Crystal record: TaCoNi2 (Pmmn)

This crystal was modelled from TaCoNi2 (Amm2) by relaxing it anew from a structure of space group Pmmn.

Method
VASP relaxed the cell in r2SCAN, with PBE PAW potentials (Co, Ni, Ta_pv), a 450 eV cutoff, Gaussian smearing of 0.1 eV. That geometry also served for RPA@r2SCAN (VASP). A copy was also relaxed with PBEsol (VASP) and the machine-learned potential SevenNet-l3i5.

Computing times, on virtual CPUs of a shared Intel Xeon server
Method | k-points | One run
r2SCAN (VASP) | 10×8×9 | not given
r2SCAN (GPAW) | 10×8×9 | 14 min on 8 CPUs
PBEsol (VASP) | 10×8×9 | not given
MS-B86bl (VASP) | 10×8×9 | not given
RPA@r2SCAN (VASP) | n/a | not given
SevenNet-l3i5 | n/a | under 1 s on 1 CPU
One run is the wall time to compute the 8-atom cell from scratch, at fixed geometry with those k-points, plus any analysis of its bands, orbitals and charges, which differs between methods. The RPA's time for a cell covers about twenty starts of its program, on the primitive cell and several k-meshes, which count as one run.

The properties listed below are for a state with no moment on Co or Ni. The RPA's numerical error is about 5 meV per atom in a crystal with a clear gap and 15 in one without, or at times three times that, so it doesn't resolve smaller differences. Its formation energies count from magnetic elements whose own energies can be 0.1 to 0.2 eV per atom off. The density of states is a broadened average over interpolated bands, and can be 20% or more from the value at the Fermi level itself.

Structure
The crystal is orthorhombic (Pmmn). Its primitive cell in fractional coordinates:
a, b, c = 4.12, 5.053, 4.571 Å; α, β, γ = 90°, 90°, 90°
Co 0.5 0 0.1867
Co 0 0.5 0.8133
Ni 0.5 0.2523 0.6548
Ni 0 0.2477 0.3452
Ni 0.5 0.7477 0.6548
Ni 0 0.7523 0.3452
Ta 0.5 0.5 0.1456
Ta 0 0 0.8544

Properties
Formation energy (eV/atom): r2SCAN gives −0.228, PBEsol gives −0.335, RPA@r2SCAN gives −0.226, SevenNet-l3i5 gives −0.346
Volume per atom (Å³): r2SCAN gives 11.90, PBEsol gives 11.76, SevenNet-l3i5 gives 12.19
Bulk modulus (GPa): SevenNet-l3i5 gives 202
Density of states at E_F (states/eV per atom): r2SCAN gives 0.55, PBEsol gives 0.56

It has no band gap in r2SCAN, and the states at the Fermi level are mainly Co d and Ni d.

Stability
At 0 K, SevenNet-l3i5 finds no imaginary vibration in a supercell of 64 atoms. In r2SCAN another structure, of space group Amm2, lies 29 meV/atom lower. In RPA@r2SCAN (VASP), at the r2SCAN geometry, another structure, of space group Amm2, lies 29 meV/atom lower. Between two structures, the frozen 4f shell of Ta can add up to 5 meV per atom for each 1% by which their volumes differ.